Computed properties of Sc4O4IBr3 (Cm)

This crystal was derived from ScOI (C2/m) by replacing 75% of the I by Br in an ordered pattern.

How was it computed?
Structure relaxed by r2SCAN+D3(BJ) in a DFT program. Relaxed separately: the hybrid HSE06+D3(BJ).

Computing times, on virtual CPUs of a shared AMD EPYC server
Method | k-points | One run
r2SCAN+D3(BJ) | 7×4×7 | 2.6 min on 1 CPU
r2SCAN+D3(BJ)-ATM | 7×4×7 | 1.8 min on 1 CPU
HSE06+D3(BJ) | 4×2×4 | 76 s on 2 CPUs
One run is the wall time to compute the 12-atom cell from scratch, at fixed geometry with those k-points, plus any analysis of its bands, orbitals and charges, which differs between methods. Semilocal runs correct the energies, forces and stresses of HSE06+D3(BJ) for a coarse k-mesh, and a single run's time leaves them out.

A machine-learned potential finds that this structure, once disturbed, distorts and gains at least 24 meV per atom. Spin-orbit coupling is left out of the properties listed below, though the crystal holds I. The formation energy's elemental references include the Br2 molecule and the I2 molecule. HSE06+D3(BJ): In tests on layered crystals, this functional made a layer's own lattice about 1% too small, and put the layers about 3% too close. The HSE06+D3(BJ) k-mesh is coarse, which can put its gap about 0.05 eV off.

Where are the atoms?
{"space_group": "Cm (No. 8)", "abc_angstrom": [18.498, 3.771, 7.084], "angles": [90, 94.52, 90], "sites": [["O", "2a", 0.2573, 0, 0.372], ["O", "2a", 0.7459, 0, 0.6281], ["O", "2a", 0.2563, 0, 0.8811], ["O", "2a", 0.7448, 0, 0.1202], ["Sc", "2a", 0.1964, 0, 0.1165], ["Sc", "2a", 0.8049, 0, 0.8869], ["Sc", "2a", 0.1987, 0, 0.612], ["Sc", "2a", 0.8043, 0, 0.3868], ["I", "2a", 0.0754, 0, 0.8343], ["Br", "2a", 0.9139, 0, 0.1629], ["Br", "2a", 0.3947, 0, 0.6532], ["Br", "2a", 0.6074, 0, 0.346]]}

What does the calculation predict?
Property | Method and value
Band gap (eV) | r2SCAN+D3(BJ) gives 2.33, HSE06+D3(BJ) gives 3.18
Formation energy (eV/atom) | r2SCAN+D3(BJ) gives −3.097, HSE06+D3(BJ) gives −3.057
Volume per atom (Å³) | r2SCAN+D3(BJ) gives 20.53, HSE06+D3(BJ) gives 19.80
Harmonic-mean electron mass (m_e) | r2SCAN+D3(BJ) gives 2.582, HSE06+D3(BJ) gives 1.884

In r2SCAN+D3(BJ) the gap is indirect; the valence edge is mainly I p; the conduction edge is mainly Sc d.

What is known of its stability?
At 0 K, r2SCAN+D3(BJ) finds a vibration that is very soft or unstable.